Relaxed structures: Pd3Ni3GeSi2

The amount of In in Pd3Ni3GeSi2 was varied, by putting it in place of one Si atom (next to 6 Ni and 3 Pd) in cells of 27 and 18 atoms. In each cell the atoms and the lattice relaxed.

In substituting for Si (next to 6 Ni and 3 Pd) in Pd3Ni3GeSi2 (P-6), 16.7% In, relaxed in PBEsol (VASP):
{"group": "R3", "cell": {"a": 10.639, "c": 10.738}, "sites": [["Ge", "9b", 0.0002, 0.3328, 0.6672], ["In", "3a", 0, 0, 0.4958], ["Ni", "9b", 0.165, 0.0832, 0.0031], ["Ni", "9b", 0.1713, 0.0861, 0.6776], ["Ni", "9b", 0.1741, 0.088, 0.3169], ["Pd", "9b", 0.0529, 0.5395, 0.1715], ["Pd", "9b", 0.0612, 0.5392, 0.8307], ["Pd", "9b", 0.0687, 0.5415, 0.4999], ["Si", "3a", 0, 0, 0.1645], ["Si", "3a", 0, 0, 0.8366], ["Si", "9b", 0.0001, 0.667, 0.3343]]}

In substituting for Si (next to 6 Ni and 3 Pd) in Pd3Ni3GeSi2 (P-6), 25% In, relaxed in PBEsol (VASP):
{"group": "P-6", "cell": {"a": 6.078, "c": 7.406}, "sites": [["Ge", "2g", 0, 0, 0.2509], ["In", "1e", "2/3", "1/3", 0], ["Ni", "6l", 0.413, 0.0763, 0.2701], ["Pd", "3j", 0.1122, 0.7599, 0], ["Pd", "3k", 0.0773, 0.7284, 0.5], ["Si", "1f", "2/3", "1/3", 0.5], ["Si", "2h", "1/3", "2/3", 0.2541]]}
